Relaxed structures: KScPb2O6

Hydrostatic pressure was applied to KScPb2O6. The atoms and the lattice relaxed at each pressure.

KScPb2O6 (Amm2), unstable to distortion according to a learned potential, relaxed in PW91 (SIESTA):
{"group": "Amm2", "cell": {"a": 8.599, "b": 5.995, "c": 6.404}, "sites": [["K", "2b", 0.5, 0, 0.9559], ["O", "2a", 0, 0, 0.5532], ["O", "2b", 0.5, 0, 0.5285], ["O", "8f", 0.2006, 0.2157, 0.7939], ["Pb", "4c", 0.25, 0, 0.4921], ["Sc", "2a", 0, 0, 0.8606]]}

KScPb2O6 (Amm2), at 4 GPa, relaxed in r2SCAN (VASP):
{"group": "Amm2", "cell": {"a": 8.368, "b": 5.83, "c": 6.029}, "sites": [["K", "2b", 0.5, 0, 0.987], ["O", "2a", 0, 0, 0.5479], ["O", "2b", 0.5, 0, 0.4835], ["O", "8f", 0.2036, 0.2213, 0.7905], ["Pb", "4c", 0.2511, 0, 0.5001], ["Sc", "2a", 0, 0, 0.8773]]}

KScPb2O6 (Amm2), at 4 GPa, relaxed in PBEsol (VASP):
{"group": "Amm2", "cell": {"a": 8.355, "b": 5.825, "c": 6.015}, "sites": [["K", "2b", 0.5, 0, 0.9869], ["O", "2a", 0, 0, 0.5512], ["O", "2b", 0.5, 0, 0.4612], ["O", "8f", 0.202, 0.2199, 0.7934], ["Pb", "4c", 0.2515, 0, 0.5021], ["Sc", "2a", 0, 0, 0.8807]]}

KScPb2O6 (Amm2), at 4 GPa, relaxed in PW91 (SIESTA):
{"group": "Amm2", "cell": {"a": 8.497, "b": 5.953, "c": 6.144}, "sites": [["K", "2b", 0.5, 0, 0.9795], ["O", "2a", 0, 0, 0.5565], ["O", "2b", 0.5, 0, 0.4391], ["O", "8f", 0.2013, 0.2153, 0.8], ["Pb", "4c", 0.2523, 0, 0.5019], ["Sc", "2a", 0, 0, 0.879]]}

KScPb2O6 (Amm2), at 8 GPa, relaxed in r2SCAN (VASP):
{"group": "Amm2", "cell": {"a": 8.299, "b": 5.781, "c": 5.936}, "sites": [["K", "2b", 0.5, 0, 0.989], ["O", "2a", 0, 0, 0.5478], ["O", "2b", 0.5, 0, 0.4723], ["O", "8f", 0.2038, 0.2215, 0.7905], ["Pb", "4c", 0.2518, 0, 0.5012], ["Sc", "2a", 0, 0, 0.884]]}

KScPb2O6 (Amm2), at 8 GPa, relaxed in PBEsol (VASP):
{"group": "Amm2", "cell": {"a": 8.278, "b": 5.775, "c": 5.921}, "sites": [["K", "2b", 0.5, 0, 0.9864], ["O", "2a", 0, 0, 0.5512], ["O", "2b", 0.5, 0, 0.4511], ["O", "8f", 0.2022, 0.22, 0.7937], ["Pb", "4c", 0.2524, 0, 0.5033], ["Sc", "2a", 0, 0, 0.8878]]}

KScPb2O6 (Amm2), at 8 GPa, relaxed in PW91 (SIESTA):
{"group": "Amm2", "cell": {"a": 8.405, "b": 5.893, "c": 6.027}, "sites": [["K", "2b", 0.5, 0, 0.9787], ["O", "2a", 0, 0, 0.5562], ["O", "2b", 0.5, 0, 0.4317], ["O", "8f", 0.2015, 0.2159, 0.7996], ["Pb", "4c", 0.2533, 0, 0.5031], ["Sc", "2a", 0, 0, 0.8869]]}

KScPb2O6 (Amm2), at 12 GPa, relaxed in r2SCAN (VASP):
{"group": "Amm2", "cell": {"a": 8.234, "b": 5.739, "c": 5.859}, "sites": [["K", "2b", 0.5, 0, 0.9885], ["O", "2a", 0, 0, 0.548], ["O", "2b", 0.5, 0, 0.4623], ["O", "8f", 0.2039, 0.2215, 0.791], ["Pb", "4c", 0.2525, 0, 0.5024], ["Sc", "2a", 0, 0, 0.8902]]}

KScPb2O6 (Amm2), at 12 GPa, relaxed in PBEsol (VASP):
{"group": "Amm2", "cell": {"a": 8.202, "b": 5.731, "c": 5.843}, "sites": [["K", "2b", 0.5, 0, 0.9838], ["O", "2a", 0, 0, 0.5517], ["O", "2b", 0.5, 0, 0.4401], ["O", "8f", 0.2023, 0.2201, 0.7945], ["Pb", "4c", 0.2533, 0, 0.5048], ["Sc", "2a", 0, 0, 0.8948]]}

KScPb2O6 (Amm2), at 12 GPa, relaxed in PW91 (SIESTA):
{"group": "Amm2", "cell": {"a": 8.315, "b": 5.843, "c": 5.937}, "sites": [["K", "2b", 0.5, 0, 0.9761], ["O", "2a", 0, 0, 0.5568], ["O", "2b", 0.5, 0, 0.4219], ["O", "8f", 0.2015, 0.2163, 0.7998], ["Pb", "4c", 0.2543, 0, 0.5046], ["Sc", "2a", 0, 0, 0.8949]]}
